Relaxed structures: CdZn2O3

Films of CdZn2O3 with (010) faces were cut to different thicknesses. Each has the bulk's composition, and bare surfaces. Indices refer to the conventional cell of the ordered crystal (Cc). On the cubic axes of the simpler crystal in which Zn and Cd aren't told apart, (010) is of the type {110}. The in-plane lattice was held at the bulk's, and all atoms relaxed.

CdZn2O3 (Cc), relaxed in HSE06:
{"group": "Cc", "cell": {"a": 5.783, "b": 10.09, "c": 5.745, "beta": 108.8}, "sites": [["Cd", "4a", 0.0002, 0.0874, 0.0003], ["O", "4a", 0.1006, 0.4187, 0.3706], ["O", "4a", 0.139, 0.2658, 0.8731], ["O", "4a", 0.1418, 0.0975, 0.4004], ["Zn", "4a", 0.0002, 0.4176, 0.0053], ["Zn", "4a", 0.0018, 0.2553, 0.5062]]}

CdZn2O3 (Cc), relaxed in r2SCAN+D4:
{"group": "Cc", "cell": {"a": 5.743, "b": 10.057, "c": 5.692, "beta": 108.51}, "sites": [["Cd", "4a", 0.4998, 0.4124, 0.4983], ["O", "4a", 0.0985, 0.4189, 0.3704], ["O", "4a", 0.1406, 0.2672, 0.8731], ["O", "4a", 0.1428, 0.0987, 0.4017], ["Zn", "4a", 0.0003, 0.4176, 0.0055], ["Zn", "4a", 0.0015, 0.2558, 0.5069]]}

The (010) surface of CdZn2O3 (Cc), 5.0 Å film, relaxed in HSE06:
12
Lattice="5.7439 -0.0024 0 -1.8586 5.4753 0 0 0 16.3953" pbc="T T F"
Cd 5.634 0.058 6.561
O 0.088 2.113 6.584
O 1.904 4.665 6.596
Zn 1.789 2.824 6.825
O 2.982 1.952 8.098
Zn 4.821 2.703 8.194
Zn 1.019 5.442 8.201
O -0.819 4.691 8.297
Zn 5.59 0.085 9.57
O -0.039 1.929 9.799
Cd 1.833 2.797 9.834
O 2.03 4.85 9.811

The (010) surface of CdZn2O3 (Cc), 5.0 Å film, relaxed in PBEsol:
12
Lattice="5.7089 -0.0001 0 -1.845 5.4496 0 0 0 16.3953" pbc="T T F"
Cd 5.592 0.068 6.599
O 0.08 2.121 6.564
O 1.877 4.645 6.579
Zn 1.779 2.813 6.848
O 2.983 1.929 8.085
Zn -0.901 2.682 8.193
Zn 1.031 5.407 8.202
O -0.794 4.654 8.31
Zn 5.555 0.088 9.547
O -0.055 1.92 9.816
Cd 1.815 2.793 9.797
O 2.012 4.846 9.832

The (010) surface of CdZn2O3 (Cc), 5.0 Å film, relaxed in r2SCAN:
12
Lattice="5.7131 0.0059 0 -1.8406 5.4592 0 0 0 16.3953" pbc="T T F"
Cd 5.614 0.062 6.569
O 0.081 2.121 6.575
O 1.887 4.659 6.591
Zn 1.78 2.823 6.837
O 2.979 1.942 8.085
Zn -0.908 2.694 8.193
Zn 1.028 5.426 8.203
O -0.798 4.668 8.311
Zn 5.557 0.096 9.558
O -0.049 1.926 9.804
Cd 1.837 2.788 9.827
O 2.018 4.854 9.82

The (010) surface of CdZn2O3 (Cc), 5.0 Å film, relaxed in r2SCAN+D4:
12
Lattice="5.6919 0.0089 0 -1.8309 5.442 0 0 0 16.3953" pbc="T T F"
Cd 5.602 0.059 6.563
O 0.076 2.116 6.569
O 1.879 4.651 6.586
Zn 1.774 2.816 6.834
O 2.967 1.938 8.084
Zn -0.901 2.683 8.192
Zn 1.029 5.409 8.203
O -0.794 4.654 8.311
Zn 5.536 0.1 9.561
O -0.051 1.926 9.809
Cd 1.841 2.775 9.832
O 2.007 4.842 9.826

The (010) surface of CdZn2O3 (Cc), 10.1 Å film, relaxed in HSE06:
24
Lattice="5.7439 -0.0024 0 -1.8586 5.4753 0 0 0 21.4217" pbc="T T F"
O 0.057 2.135 6.509
O 1.886 4.673 6.644
Cd 5.612 0.082 6.652
Zn 1.754 2.828 6.8
O 2.965 1.959 8.041
Zn 4.802 2.726 8.089
Zn 0.991 5.447 8.198
O -0.852 4.699 8.327
O -0.058 1.946 9.705
Cd 1.974 2.723 9.875
O 1.962 4.912 9.884
Zn 3.881 5.455 9.882
Cd -0.898 2.725 11.547
O -0.91 4.914 11.537
Zn 1.009 5.457 11.539
O 2.814 1.944 11.716
O 2.02 4.698 13.095
Zn 3.863 5.446 13.224
Zn 1.93 2.727 13.332
O 0.093 1.96 13.381
Zn 4.626 2.827 14.621
Cd 2.74 0.083 14.77
O -0.986 4.674 14.778
O 2.929 2.134 14.913

The (010) surface of CdZn2O3 (Cc), 10.1 Å film, relaxed in PBEsol:
24
Lattice="5.7089 -0.0001 0 -1.845 5.4496 0 0 0 21.4217" pbc="T T F"
O 0.046 2.145 6.491
O 1.854 4.658 6.635
Cd 5.562 0.1 6.707
Zn 1.733 2.822 6.851
O 2.959 1.941 8.048
Zn 4.78 2.714 8.088
Zn 0.989 5.417 8.205
O -0.837 4.667 8.352
O -0.049 1.925 9.691
Cd 1.98 2.708 9.888
O 1.956 4.894 9.882
Zn 3.864 5.424 9.893
Cd -0.875 2.708 11.534
O -0.898 4.894 11.539
Zn 1.01 5.424 11.529
O 2.806 1.925 11.73
O 2.018 4.667 13.069
Zn 3.844 5.417 13.217
Zn 1.926 2.715 13.334
O 0.105 1.941 13.374
Zn 4.587 2.822 14.571
Cd 2.707 0.1 14.715
O -1 4.658 14.787
O 2.9 2.145 14.931

The (010) surface of CdZn2O3 (Cc), 10.1 Å film, relaxed in r2SCAN:
24
Lattice="5.7131 0.0059 0 -1.8406 5.4592 0 0 0 21.4217" pbc="T T F"
O 0.048 2.145 6.491
O 1.868 4.668 6.644
Cd 5.587 0.091 6.669
Zn 1.739 2.828 6.821
O 2.957 1.951 8.036
Zn 4.781 2.724 8.082
Zn 0.994 5.435 8.204
O -0.834 4.675 8.348
O -0.053 1.932 9.687
Cd 1.981 2.719 9.882
O 1.959 4.913 9.884
Zn 3.87 5.444 9.886
Cd -0.876 2.716 11.54
O -0.897 4.91 11.538
Zn 1.013 5.441 11.535
O 2.804 1.935 11.735
O 2.023 4.678 13.074
Zn 3.85 5.438 13.218
Zn 1.924 2.721 13.34
O 0.101 1.948 13.385
Zn 4.596 2.831 14.6
Cd 2.731 0.088 14.752
O -0.988 4.665 14.778
O 2.904 2.148 14.93

The (010) surface of CdZn2O3 (Cc), 10.1 Å film, relaxed in r2SCAN+D4:
24
Lattice="5.6919 0.0089 0 -1.8309 5.442 0 0 0 21.4217" pbc="T T F"
O 0.043 2.14 6.488
O 1.861 4.66 6.643
Cd 5.575 0.09 6.67
Zn 1.732 2.822 6.822
O 2.944 1.948 8.04
Zn 4.764 2.716 8.084
Zn 0.995 5.42 8.208
O -0.827 4.659 8.354
O -0.051 1.925 9.686
Cd 1.978 2.712 9.886
O 1.954 4.9 9.885
Zn 3.859 5.429 9.888
Cd -0.868 2.707 11.536
O -0.892 4.896 11.537
Zn 1.013 5.424 11.534
O 2.795 1.93 11.736
O 2.019 4.663 13.068
Zn 3.841 5.424 13.214
Zn 1.918 2.711 13.338
O 0.098 1.943 13.381
Zn 4.578 2.827 14.6
Cd 2.73 0.085 14.751
O -0.985 4.656 14.779
O 2.888 2.144 14.934

The (010) surface of CdZn2O3 (Cc), 15.1 Å film, relaxed in HSE06:
36
Lattice="5.7439 -0.0024 0 -1.8586 5.4753 0 0 0 26.4482" pbc="T T F"
O 0.049 2.144 6.515
Cd 5.602 0.09 6.633
O 1.876 4.682 6.621
Zn 1.747 2.839 6.794
O 2.956 1.967 8.035
Zn 4.793 2.733 8.097
Zn 0.983 5.455 8.179
O -0.861 4.711 8.308
O -0.078 1.959 9.72
Cd 1.958 2.726 9.867
O 1.956 4.914 9.861
Zn 3.87 5.466 9.857
O -0.911 4.912 11.505
Zn 1.004 5.454 11.519
Cd -0.907 2.723 11.59
O 2.804 1.938 11.707
O 2.02 4.694 13.055
Zn 3.871 5.447 13.153
Zn 1.928 2.711 13.295
O 0.077 1.957 13.393
O -0.998 4.677 14.741
O 2.89 2.173 14.943
Zn 4.806 2.715 14.929
Cd 1.035 5.46 14.858
O 0.013 2.178 16.587
Zn 1.927 2.73 16.591
Cd -1.843 5.465 16.581
O 1.865 4.695 16.728
O 2.94 1.972 18.14
Zn 4.784 2.716 18.269
O -0.846 4.706 18.413
Zn 0.992 5.472 18.351
Zn 5.548 0.1 19.655
O -0.067 1.946 19.827
Cd 1.8 2.829 19.815
O 1.991 4.881 19.933

The (010) surface of CdZn2O3 (Cc), 15.1 Å film, relaxed in PBEsol:
36
Lattice="5.7089 -0.0001 0 -1.845 5.4496 0 0 0 26.4482" pbc="T T F"
O 0.033 2.157 6.506
O 1.84 4.669 6.622
Cd 5.547 0.111 6.697
Zn 1.723 2.835 6.852
O 2.947 1.952 8.049
Zn 4.77 2.724 8.107
Zn 0.978 5.427 8.197
O -0.848 4.681 8.341
O -0.074 1.942 9.718
Cd 1.961 2.713 9.886
O 1.947 4.899 9.871
Zn 3.851 5.438 9.876
O -0.9 4.892 11.512
Zn 1.005 5.421 11.525
Cd -0.885 2.707 11.592
O 2.794 1.921 11.723
O 2.017 4.663 13.048
Zn 3.851 5.421 13.152
Zn 1.919 2.696 13.296
O 0.085 1.939 13.4
O -0.983 4.645 14.725
O 2.877 2.167 14.936
Zn 4.782 2.697 14.923
Cd 1.047 5.432 14.856
O 0.015 2.174 16.577
Zn 1.919 2.713 16.573
Cd -1.816 5.438 16.562
O 1.858 4.667 16.73
O 2.929 1.956 18.107
Zn 2.838 -0.001 18.341
Zn 4.755 2.702 18.251
O -0.83 4.676 18.399
Zn 5.5 0.11 19.596
O -0.092 1.944 19.826
Cd 1.77 2.835 19.751
O 1.965 4.882 19.942

The (010) surface of CdZn2O3 (Cc), 15.1 Å film, relaxed in r2SCAN:
36
Lattice="5.7131 0.0059 0 -1.8406 5.4592 0 0 0 26.4482" pbc="T T F"
O 0.038 2.156 6.502
O 1.856 4.679 6.622
Cd 5.575 0.101 6.651
Zn 1.731 2.84 6.817
O 2.947 1.961 8.032
Zn 4.771 2.734 8.095
Zn 0.985 5.444 8.186
O -0.844 4.689 8.33
O -0.076 1.948 9.709
Cd 1.964 2.723 9.875
O 1.952 4.916 9.863
Zn 3.857 5.457 9.862
O -0.899 4.906 11.504
Zn 1.008 5.438 11.519
Cd -0.886 2.714 11.593
O 2.792 1.928 11.724
O 2.021 4.674 13.042
Zn 3.857 5.437 13.147
Zn 1.92 2.705 13.301
O 0.084 1.941 13.406
O -0.985 4.654 14.724
O 2.878 2.18 14.944
Zn 4.785 2.711 14.93
Cd 1.051 5.447 14.855
O 0.016 2.183 16.585
Zn 1.921 2.725 16.587
Cd -1.813 5.449 16.573
O 1.86 4.681 16.739
O 2.933 1.963 18.118
Zn 4.761 2.717 18.262
O -0.83 4.687 18.416
Zn 0.995 5.46 18.353
Zn 5.508 0.114 19.632
O -0.08 1.946 19.826
Cd 1.798 2.827 19.797
O 1.974 4.888 19.946

The (010) surface of CdZn2O3 (Cc), 15.1 Å film, relaxed in r2SCAN+D4:
36
Lattice="5.6919 0.0089 0 -1.8309 5.442 0 0 0 26.4482" pbc="T T F"
O 0.032 2.151 6.506
O 1.848 4.672 6.625
Cd 5.563 0.099 6.656
Zn 1.724 2.835 6.823
O 2.933 1.959 8.042
Zn 4.755 2.726 8.104
Zn 0.985 5.43 8.195
O -0.837 4.674 8.34
O -0.076 1.943 9.715
Cd 1.961 2.716 9.885
O 1.947 4.903 9.868
Zn 3.847 5.443 9.867
O -0.894 4.891 11.506
Zn 1.008 5.42 11.521
Cd -0.878 2.705 11.598
O 2.784 1.922 11.73
O 2.016 4.658 13.04
Zn 3.845 5.422 13.146
Zn 1.914 2.696 13.302
O 0.085 1.932 13.409
O -0.978 4.638 14.718
O 2.868 2.175 14.942
Zn 4.769 2.704 14.928
Cd 1.053 5.431 14.85
O 0.016 2.178 16.58
Zn 1.916 2.717 16.581
Cd -1.801 5.432 16.563
O 1.855 4.668 16.733
O 2.924 1.957 18.108
Zn 4.747 2.713 18.253
Zn 0.993 5.442 18.344
O -0.828 4.675 18.406
Zn 5.486 0.119 19.625
O -0.083 1.947 19.823
Cd 1.801 2.815 19.792
O 1.963 4.877 19.942
